Computed properties of Tl4ZrTe4 (C2/m)

The starting structure is a calculated one from the Alexandria database (agm006034410).

Our DFT code relaxed the cell in HSE06, with our DFT code's soft PAW datasets, plane waves to 420 eV, Gaussian smearing of 0.02 eV. That geometry also served for TM (VASP). A copy was also relaxed with r2SCAN (our DFT code) and the machine-learned potential MACE-MPA-0.

Computing times, on virtual CPUs of a shared AMD EPYC server
Method | k-points | One run
HSE06 (our DFT code) | 6×6×6 | 52 s on 12 CPUs
r2SCAN (our DFT code) | 6×6×6 | 1.8 min on 2 CPUs
TM (VASP) | 6×6×6 | not given
r2SCAN+rVV10 (our DFT code) | 6×6×6 | 48 s on 2 CPUs
HISS+SOC (our DFT code) | 3×3×3 | 2.1 min on 6 CPUs
MACE-MPA-0 | n/a | under 1 s on 1 CPU
One run is the wall time to compute the 9-atom cell from scratch, at fixed geometry with those k-points, plus any analysis of its bands, orbitals and charges, which differs between methods.

Spin-orbit coupling is left out of the properties listed below, though the crystal holds Te and Tl. TM is Tao and Mo's meta-GGA, which comes from an expansion of the density matrix. TM typically makes a semiconductor's gap 1.0 eV too narrow.

{"space_group": "C2/m (No. 12)", "abc_angstrom": [15.27, 4.341, 11.375], "angles": [90, 121.95, 90], "sites": [["Zr", "2a", 0, 0, 0], ["Te", "4i", 0.1719, 0, 0.2864], ["Te", "4i", 0.3995, 0, 0.0629], ["Tl", "4i", 0.1911, 0, 0.7688], ["Tl", "4i", 0.5843, 0, 0.399]]}

Zr has 6 Te at 2.91 to 2.96 Å.

Property | Method and value
Band gap (eV) | HSE06 gives 0.89, r2SCAN gives 0.66, TM gives 0.47
Formation energy (eV/atom) | HSE06 gives −0.591, r2SCAN gives −0.604, MACE-MPA-0 gives −0.515
Volume per atom (Å³) | HSE06 gives 35.55, r2SCAN gives 34.83, MACE-MPA-0 gives 36.39
Bulk modulus (GPa) | MACE-MPA-0 gives 13
Shear modulus (GPa) | MACE-MPA-0 gives 7
Debye temperature from elasticity (K) | MACE-MPA-0 gives 96
Highest TO phonon at Γ (cm⁻¹) | MACE-MPA-0 gives 132

PBEsol in our DFT code disagrees on the Debye temperature from elasticity, giving 123 K.

At 0 K, PBEsol in our DFT code finds no imaginary vibration at the zone centre.